Relaxed structures: PtNiSi

In PtNiSi, every Ni atom was replaced by Co or Pd. Each began in the structure of PtNiSi, and the atoms and the lattice relaxed within its symmetry.

PtNiSi (P63/mmc), unstable to distortion according to a learned potential, relaxed in PBE (Quantum ESPRESSO):
{"group": "P6_3/mmc", "cell": {"a": 3.999, "c": 5.564}, "sites": [["Ni", "2d", "1/3", "2/3", 0.75], ["Pt", "2a", 0, 0, 0], ["Si", "2c", "1/3", "2/3", 0.25]]}

PtNiSi (P63/mmc), unstable to distortion according to a learned potential, relaxed in optB88-vdW (VASP) (doubtful: it relaxed to a cell whose proportions differ from the given one's by over 8%):
{"group": "P6_3/mmc", "cell": {"a": 3.92, "c": 5.92}, "sites": [["Ni", "2d", "1/3", "2/3", 0.75], ["Pt", "2a", 0, 0, 0], ["Si", "2c", "1/3", "2/3", 0.25]]}

PtCoSi (P63/mmc), unstable to distortion according to a learned potential, relaxed in optB88-vdW (VASP):
{"group": "P6_3/mmc", "cell": {"a": 3.983, "c": 5.58}, "sites": [["Co", "2d", "1/3", "2/3", 0.75], ["Pt", "2a", 0, 0, 0], ["Si", "2c", "1/3", "2/3", 0.25]]}

PtCoSi (P63/mmc), unstable to distortion according to a learned potential, relaxed in PBEsol (SIESTA):
{"group": "P6_3/mmc", "cell": {"a": 3.971, "c": 5.399}, "sites": [["Co", "2d", "1/3", "2/3", 0.75], ["Pt", "2a", 0, 0, 0], ["Si", "2c", "1/3", "2/3", 0.25]]}

PtPdSi (P63/mmc), unstable to distortion according to a learned potential, relaxed in optB88-vdW (VASP):
{"group": "P6_3/mmc", "cell": {"a": 4.13, "c": 6.052}, "sites": [["Pd", "2d", "1/3", "2/3", 0.75], ["Pt", "2a", 0, 0, 0], ["Si", "2c", "1/3", "2/3", 0.25]]}

PtPdSi (P63/mmc), unstable to distortion according to a learned potential, relaxed in PBEsol (SIESTA):
{"group": "P6_3/mmc", "cell": {"a": 4.204, "c": 5.513}, "sites": [["Pd", "2d", "1/3", "2/3", 0.75], ["Pt", "2a", 0, 0, 0], ["Si", "2c", "1/3", "2/3", 0.25]]}

PtPdSi (P63/mmc), held on the lattice of PtNiSi, relaxed in PBE (Quantum ESPRESSO):
{"group": "P6_3/mmc", "cell": {"a": 3.999, "c": 5.565}, "sites": [["Pd", "2d", "1/3", "2/3", 0.75], ["Pt", "2a", 0, 0, 0], ["Si", "2c", "1/3", "2/3", 0.25]]}

PtPdSi (P63/mmc), held on the lattice of PtNiSi, relaxed in optB88-vdW (VASP) (doubtful: it relaxed to a cell whose proportions differ from the given one's by over 8%):
{"group": "P6_3/mmc", "cell": {"a": 3.92, "c": 5.921}, "sites": [["Pd", "2d", "1/3", "2/3", 0.75], ["Pt", "2a", 0, 0, 0], ["Si", "2c", "1/3", "2/3", 0.25]]}

PtPdSi (P63/mmc), held on the lattice of PtNiSi, relaxed in PBEsol (SIESTA):
{"group": "P6_3/mmc", "cell": {"a": 3.989, "c": 5.416}, "sites": [["Pd", "2d", "1/3", "2/3", 0.75], ["Pt", "2a", 0, 0, 0], ["Si", "2c", "1/3", "2/3", 0.25]]}
